Relaxed structures: ZrW2

Biaxial strain was applied to ZrW2 in the (110) plane. Positive strain is tensile. The atoms and the rest of the lattice relaxed, so that the only stress is the imposed one.

ZrW2 (Fd-3m), -1% biaxial strain in the (110) plane, relaxed in PBEsol:
{"group": "Imma", "cell": {"a": 5.305, "b": 5.411, "c": 7.503}, "sites": [["W", "4b", 0, 0, 0.5], ["W", "4c", 0.25, 0.25, 0.25], ["Zr", "4e", 0, 0.25, 0.8751]]}

ZrW2 (Fd-3m), -0.5% biaxial strain in the (110) plane, relaxed in PBEsol:
{"group": "Imma", "cell": {"a": 5.332, "b": 5.384, "c": 7.541}, "sites": [["W", "4b", 0, 0, 0.5], ["W", "4c", 0.25, 0.25, 0.25], ["Zr", "4e", 0, 0.25, 0.875]]}

ZrW2 (Fd-3m), +0.5% biaxial strain in the (110) plane, relaxed in PBEsol:
{"group": "Imma", "cell": {"a": 5.334, "b": 5.386, "c": 7.616}, "sites": [["W", "4b", 0, 0, 0.5], ["W", "4c", 0.25, 0.25, 0.25], ["Zr", "4e", 0, 0.25, 0.8751]]}

ZrW2 (Fd-3m), +1% biaxial strain in the (110) plane, relaxed in PBEsol:
{"group": "Imma", "cell": {"a": 5.31, "b": 5.412, "c": 7.654}, "sites": [["W", "4b", 0, 0, 0.5], ["W", "4c", 0.25, 0.25, 0.25], ["Zr", "4e", 0, 0.25, 0.8751]]}

ZrW2 (Fd-3m), +1% biaxial strain in the (110) plane, relaxed in r2SCAN:
{"group": "Imma", "cell": {"a": 5.347, "b": 5.449, "c": 7.706}, "sites": [["W", "4b", 0, 0, 0.5], ["W", "4c", 0.25, 0.25, 0.25], ["Zr", "4e", 0, 0.25, 0.8751]]}

ZrW2 (Fd-3m), +1% biaxial strain in the (110) plane, other dimensions held, relaxed in PBEsol:
{"group": "Imma", "cell": {"a": 5.359, "b": 5.412, "c": 7.654}, "sites": [["W", "4b", 0, 0, 0.5], ["W", "4c", 0.25, 0.25, 0.25], ["Zr", "4e", 0, 0.25, 0.8751]]}
